Relaxed structures: HfS2

One point defect at a time was put into a sheet of HfS2: S vacancy; Hf vacancy; S-on-Hf antisite. The perfect cell has 36 atoms. Its lattice was held, and the atoms relaxed.

A neutral S vacancy in a sheet of HfS2, 36-atom cell, relaxed in LDA (VASP):
35
Lattice="0 12.3464 0 -10.6923 -6.1732 0 0 0 15.9572" pbc="T T F"
S -6.972 -1.968 6.442
S -3.72 4.205 6.442
S 0 10.109 6.442
S -8.98 -5.104 6.585
S -8.901 1.012 6.565
S -5.337 1.046 6.565
S -1.712 1.069 6.585
S 0 4.035 6.585
S -7.147 4.115 6.565
S -5.356 7.219 6.565
S -1.792 7.185 6.565
S -3.545 10.289 6.565
Hf -8.649 -2.936 7.76
Hf -2.043 3.237 7.76
Hf 0 12.045 7.76
Hf -3.529 0.021 8.003
Hf -7.061 0.062 8.037
Hf -8.89 2.998 8.037
Hf -5.433 3.114 8.037
Hf 0 6.132 8.003
Hf -7.164 6.194 8.003
Hf -3.631 6.235 8.037
Hf -1.802 9.171 8.037
Hf -5.259 9.287 8.037
S -7.183 -4.049 9.393
S -8.88 -1.109 9.393
S -3.509 2.124 9.393
S -1.812 5.064 9.393
S -8.995 5.159 9.393
S -1.697 11.332 9.393
S -5.292 -0.998 9.47
S -7.128 2.058 9.534
S -5.4 5.176 9.47
S -3.564 8.231 9.534
S 0 8.168 9.47

A neutral Hf vacancy in a sheet of HfS2, 36-atom cell, spin-polarized, relaxed in LDA (VASP):
35
Lattice="0 12.3464 0 -10.6923 -6.1732 0 0 0 15.9572" pbc="T T F"
S -7.119 -2.051 6.531
S -3.584 -2.069 6.527
S -8.909 1.017 6.531
S -5.357 1.034 6.531
S -7.109 4.104 6.527
S -3.574 4.122 6.531
S 0 4.138 6.527
S -5.335 7.207 6.531
S -1.783 7.19 6.531
S -8.887 -5.131 6.603
S -1.805 1.042 6.603
S 0 10.262 6.603
Hf -8.933 -3.126 7.979
Hf -5.346 -3.087 7.979
Hf -7.128 0 7.979
Hf -3.519 0 7.979
Hf -1.759 3.047 7.979
Hf -8.933 3.126 7.979
Hf -5.346 3.087 7.979
Hf -7.174 6.173 7.979
Hf -3.564 6.173 7.979
Hf 0 6.173 7.979
Hf -1.759 9.299 7.979
S -7.109 -4.104 9.43
S -8.909 -1.017 9.426
S -5.357 -1.034 9.426
S -1.805 -1.042 9.354
S -7.119 2.051 9.426
S -3.584 2.069 9.43
S 0 2.084 9.354
S -8.887 5.131 9.354
S -5.335 5.14 9.426
S -1.783 5.156 9.426
S -3.574 8.224 9.426
S 0 8.208 9.43

A neutral S-on-Hf antisite in a sheet of HfS2, 36-atom cell, relaxed in LDA (VASP) (doubtful):
36
Lattice="0 12.3464 0 -10.6923 -6.1732 0 0 0 15.9572" pbc="T T F"
S -8.938 -5.157 6.549
S -3.575 -2.061 6.528
S -1.765 1.016 6.549
S -7.127 4.112 6.528
S -0.005 4.122 6.528
S -0.005 10.315 6.549
S -7.076 -2.015 6.562
S -8.907 0.957 6.562
S -5.418 1.057 6.562
S -3.627 4.159 6.562
S -1.796 7.13 6.562
S -5.285 7.231 6.562
Hf -8.864 -3.117 7.863
Hf -3.569 0.06 7.863
Hf -8.968 3.057 7.863
Hf -1.839 3.056 7.863
Hf -7.134 6.233 7.863
Hf -1.735 9.23 7.863
Hf -5.312 -3.064 8.032
Hf -5.39 3.109 8.032
Hf -0.005 6.128 8.032
Hf -7.133 0 8.083
Hf -3.569 6.173 8.083
S -0.005 0 8.284
S -1.654 -0.952 9.347
S -0.005 1.903 9.347
S -9.049 5.222 9.347
S -7.138 -4.118 9.391
S -8.925 -1.109 9.441
S -5.277 -0.996 9.441
S -7.199 2.106 9.441
S -3.565 2.055 9.391
S -1.778 5.064 9.441
S -5.426 5.177 9.441
S -0.005 8.236 9.391
S -3.504 8.279 9.441
